Magnetic moments of TiCrCo2B2 (P-62m)

The starting structure is that of TiCrIr2B2 (P-62m), with Ir replaced by Co.

Method
VASP relaxed the atoms and the lattice in PBE, with PBE PAW potentials (B, Ti_pv, Cr_pv, Co), a 520 eV cutoff, Gaussian smearing of 0.1 eV and 4×4×9 k-points along the computed cell's own vectors. The spins are collinear and spin–orbit coupling is left out, so no moment has an orbital part. An atom's moment is the part within a sphere round it, so the atoms' moments needn't add up to the cell's. In a test, such moments on V to Ni lay typically 0.2 to 0.4 μB from measured ordered moments.

Computing times, on virtual CPUs of a shared Intel Xeon server
Method | k-points | Work | Runs | Total CPU time
PBE (VASP) | 4×4×9 | 1 cell of 18 atoms, relaxed | 4 | 1.8 h
A total includes any relaxation, mostly from another method's geometry, and further runs for band edges, spin states, other properties or references, whose cells and meshes can differ.

The PBE formation energy is against the pure elements, each relaxed by the same method, and has no fitted corrections. In a test on known compounds, such values lay typically 0.05 eV per atom from measured enthalpies, and over 0.18 in one case of ten. It doesn't show whether the crystal is stable against other compounds.

Structure
The crystal is hexagonal (P-62m). Its 18-atom cell in extended XYZ format, in Å:
18
Lattice="8.1335 0 0 -4.0667 7.0438 0 0 0 3.0438" pbc="T T T"
B 0 0 1.522
B -0.865 1.498 1.522
B 1.73 0 1.522
B 3.202 5.546 1.522
B 4.067 2.348 0
B 0 4.696 0
Ti -1.735 3.006 0
Ti 3.471 0 0
Ti 2.331 4.038 0
Cr 6.632 0 0
Cr 0.751 1.3 0
Cr -3.316 5.743 0
Co 5.094 1.348 1.522
Co 2.687 1.958 1.522
Co 4.419 3.737 1.522
Co 0.352 3.307 1.522
Co 1.027 5.696 1.522
Co -1.379 5.085 1.522

Spin moments in μB, in the same order of atoms:
PBE: −0.03 −0.03 −0.03 −0.03 −0.01 −0.01 −0.03 −0.03 −0.03 0.61 0.61 0.61 0.26 0.26 0.26 0.26 0.26 0.26

Results
Property | Method and value
Net spin moment of the 18-atom cell | PBE gives 3.14 μB
Formation energy | PBE gives −0.531 eV/atom
Volume | PBE gives 9.69 Å³ per atom

In PBE the state given has parallel spins, and no gap or one of under 0.1 eV. Its spins started with sizes of 3 μB on Cr and 2.5 μB on Co. The crystal was first relaxed from a start with parallel spins, and one other pattern of signs was then tried at that geometry. That ended with much the same moments as the first. An order that wasn't tried may lie lower. The relaxation kept the symmetry of the atoms and their starting spins. Any distortions of under 0.02 Å were then averaged out.